Relaxed structures: Fe3Co5

In Fe3Co5, every Co atom was replaced by Ni, Cu, Pd or Pt. Each began in the structure of Fe3Co5, and the atoms and the lattice relaxed within its symmetry.

Fe3Pt5 (Pm), held on the lattice of Fe3Co5, spin-polarized, relaxed in PBEsol (VASP):
{"group": "Pm", "cell": {"a": 4.014, "b": 2.717, "c": 7.908, "beta": 93.58}, "sites": [["Fe", "1a", 0.3442, 0, 0.6151], ["Fe", "1b", 0.1935, 0.5, 0.4047], ["Fe", "1b", 0.8701, 0.5, 0.6158], ["Pt", "1a", 0.1962, 0, 0.1514], ["Pt", "1a", 0.6936, 0, 0.3874], ["Pt", "1a", 0.7537, 0, 0.8465], ["Pt", "1b", 0.2532, 0.5, 0.8638], ["Pt", "1b", 0.6955, 0.5, 0.1152]]}
